Relaxed structures: BeCd3Zn2S6

One point defect at a time was put into BeCd3Zn2S6: S vacancy (site 5 of 6); Zn-on-Cd antisite (site 2 of 3); Xe interstitial. The perfect cell has 36 atoms. Its lattice was held, and the atoms relaxed.

BeCd3Zn2S6 (P3m1), relaxed in r2SCAN (VASP):
{"group": "P3m1", "cell": {"a": 3.9, "c": 19.614}, "sites": [["Be", "1a", 0, 0, 0.0062], ["Cd", "1b", "1/3", "2/3", 0.3227], ["Cd", "1b", "1/3", "2/3", 0.6624], ["Cd", "1c", "2/3", "1/3", 0.8458], ["S", "1a", 0, 0, 0.3777], ["S", "1a", 0, 0, 0.9004], ["S", "1b", "1/3", "2/3", 0.1944], ["S", "1b", "1/3", "2/3", 0.534], ["S", "1c", "2/3", "1/3", 0.0373], ["S", "1c", "2/3", "1/3", 0.7181], ["Zn", "1a", 0, 0, 0.4953], ["Zn", "1c", "2/3", "1/3", 0.1557]]}

A neutral S vacancy (site 5 of 6) in BeCd3Zn2S6 (P3m1), 36-atom cell, relaxed in r2SCAN (VASP):
{"group": "P31m", "cell": {"a": 6.755, "c": 19.614}, "sites": [["Be", "1a", 0, 0, 0.9918], ["Be", "2b", "1/3", "2/3", 0.992], ["Cd", "3c", 0, 0.3332, 0.1541], ["Cd", "3c", 0, 0.6646, 0.3399], ["Cd", "3c", 0, 0.7407, 0.6703], ["S", "1a", 0, 0, 0.0995], ["S", "2b", "1/3", "2/3", 0.0998], ["S", "2b", "1/3", "2/3", 0.6312], ["S", "3c", 0, 0.332, 0.2843], ["S", "3c", 0, 0.3343, 0.961], ["S", "3c", 0, 0.6649, 0.4708], ["S", "3c", 0, 0.6682, 0.8013], ["Zn", "1a", 0, 0, 0.4937], ["Zn", "2b", "1/3", "2/3", 0.5154], ["Zn", "3c", 0, 0.332, 0.8403]]}

A neutral S vacancy (site 5 of 6) in BeCd3Zn2S6 (P3m1), 36-atom cell, relaxed in PBEsol (VASP):
{"group": "P31m", "cell": {"a": 6.707, "c": 19.46}, "sites": [["Be", "1a", 0, 0, 0.9911], ["Be", "2b", "1/3", "2/3", 0.9914], ["Cd", "3c", 0, 0.3332, 0.1546], ["Cd", "3c", 0, 0.6658, 0.3404], ["Cd", "3c", 0, 0.7404, 0.6693], ["S", "1a", 0, 0, 0.0995], ["S", "2b", "1/3", "2/3", 0.0998], ["S", "2b", "1/3", "2/3", 0.6316], ["S", "3c", 0, 0.3328, 0.2845], ["S", "3c", 0, 0.3345, 0.9609], ["S", "3c", 0, 0.6649, 0.4711], ["S", "3c", 0, 0.6689, 0.8004], ["Zn", "1a", 0, 0, 0.4979], ["Zn", "2b", "1/3", "2/3", 0.515], ["Zn", "3c", 0, 0.3328, 0.8399]]}

A neutral Zn-on-Cd antisite (site 2 of 3) in BeCd3Zn2S6 (P3m1), 36-atom cell, relaxed in r2SCAN (VASP) (doubtful: the cells may differ in a second way, such as a distortion that only some of them made, so their differences needn't come from the stated change):
{"group": "P31m", "cell": {"a": 6.755, "c": 19.614}, "sites": [["Be", "3c", 0, 0.2754, 0.9944], ["Cd", "1a", 0, 0, 0.3366], ["Cd", "2b", "1/3", "2/3", 0.3406], ["Cd", "2b", "1/3", "2/3", 0.6781], ["Cd", "3c", 0, 0.6667, 0.1543], ["S", "1a", 0, 0, 0.4659], ["S", "1a", 0, 0, 0.7916], ["S", "2b", "1/3", "2/3", 0.4697], ["S", "2b", "1/3", "2/3", 0.8065], ["S", "3c", 0, 0.3164, 0.6265], ["S", "3c", 0, 0.3314, 0.0986], ["S", "3c", 0, 0.6635, 0.2828], ["S", "3c", 0, 0.6878, 0.9595], ["Zn", "1a", 0, 0, 0.6715], ["Zn", "3c", 0, 0.3295, 0.5082], ["Zn", "3c", 0, 0.6785, 0.8406]]}

A neutral Zn-on-Cd antisite (site 2 of 3) in BeCd3Zn2S6 (P3m1), 36-atom cell, relaxed in PBEsol (VASP):
{"group": "P31m", "cell": {"a": 6.707, "c": 19.46}, "sites": [["Be", "3c", 0, 0.329, 0.992], ["Cd", "1a", 0, 0, 0.3365], ["Cd", "2b", "1/3", "2/3", 0.3403], ["Cd", "2b", "1/3", "2/3", 0.6765], ["Cd", "3c", 0, 0.6663, 0.1544], ["S", "1a", 0, 0, 0.4655], ["S", "1a", 0, 0, 0.7957], ["S", "2b", "1/3", "2/3", 0.4695], ["S", "2b", "1/3", "2/3", 0.8049], ["S", "3c", 0, 0.3145, 0.6267], ["S", "3c", 0, 0.3331, 0.0991], ["S", "3c", 0, 0.664, 0.2828], ["S", "3c", 0, 0.6698, 0.9611], ["Zn", "1a", 0, 0, 0.6748], ["Zn", "3c", 0, 0.3292, 0.5076], ["Zn", "3c", 0, 0.6715, 0.8414]]}

A neutral Xe interstitial in BeCd3Zn2S6 (P3m1), 36-atom cell, relaxed in r2SCAN (VASP) (doubtful: the cells may differ in a second way, such as a distortion that only some of them made, so their differences needn't come from the stated change):
37
Lattice="5.8496 3.3773 0 5.8496 -3.3773 0 0 0 -19.6144" pbc="T T T"
S 3.83 0.045 -17.753
S 7.787 0.16 -17.752
S 5.826 -3.281 -17.689
Cd 9.693 -1.067 -16.771
Cd 5.842 -0.985 -16.754
Cd 1.921 -1.025 -16.576
S 9.468 -1.215 -14.343
S 5.829 -0.775 -14.323
S 1.884 -1.035 -14.136
Cd 3.942 -2.235 -13.665
Cd 5.648 1.377 -13.052
Cd 7.528 -2.134 -13.032
S 5.467 -3.124 -11.824
S 8.109 -2.071 -10.307
S 5.881 0.82 -10.312
Xe 3.358 -1.9 -9.892
Zn 0.532 -0.275 -9.84
Zn 7.136 -0.51 -9.082
Zn 4.045 0.881 -9.085
S 0.049 0.022 -7.537
S 7.696 -0.018 -6.978
S 3.908 0.169 -6.976
Cd 3.982 -2.252 -6.384
Cd 7.639 -2.318 -6.028
Cd 5.868 1.374 -6.028
S 3.898 -2.172 -3.89
S 7.764 -2.172 -3.596
S 5.832 1.238 -3.593
Zn 2.006 -1.075 -3.002
Zn 5.765 -1.067 -2.989
Zn 9.723 -0.96 -2.984
S 2.017 -1.087 -0.745
S 5.701 -1.106 -0.725
S 9.725 -0.88 -0.721
Be 5.515 -3.102 -0.079
Be 3.854 -0.337 -0.104
Be 8.12 0.319 -0.107

A neutral Xe interstitial in BeCd3Zn2S6 (P3m1), 36-atom cell, relaxed in PBEsol (VASP):
37
Lattice="5.8082 3.3534 0 5.8082 -3.3534 0 0 0 -19.4595" pbc="T T T"
S 3.802 0.045 -17.607
S 7.729 0.146 -17.607
S 5.77 -3.258 -17.542
Cd 9.616 -1.076 -16.62
Cd 5.803 -0.974 -16.613
Cd 1.889 -1.017 -16.465
S 9.382 -1.191 -14.207
S 5.757 -0.763 -14.198
S 1.838 -1.017 -14.04
Cd 3.877 -2.201 -13.548
Cd 7.45 -2.116 -12.939
Cd 5.593 1.377 -12.943
S 5.409 -3.085 -11.725
S 5.889 0.829 -10.255
S 2.266 1.273 -10.259
Xe 3.371 -1.89 -9.761
Zn 0.547 -0.265 -9.756
Zn 7.136 -0.51 -9.022
Zn 4.053 0.865 -9.031
S 5.844 -3.311 -7.479
S 7.682 -0.016 -6.919
S 3.906 0.156 -6.923
Cd 3.972 -2.23 -6.253
Cd 7.603 -2.312 -6.015
Cd 5.856 1.37 -6.02
S 3.862 -2.16 -3.773
S 7.702 -2.168 -3.6
S 5.786 1.224 -3.603
Zn 1.947 -1.057 -2.953
Zn 5.753 -1.043 -2.961
Zn 9.648 -1.002 -2.96
S 1.914 -1.036 -0.698
S 5.756 -1.033 -0.696
S 9.641 -1.011 -0.696
Be 3.821 0.05 -0.163
Be 7.733 0.123 -0.162
Be 5.749 -3.25 -0.124
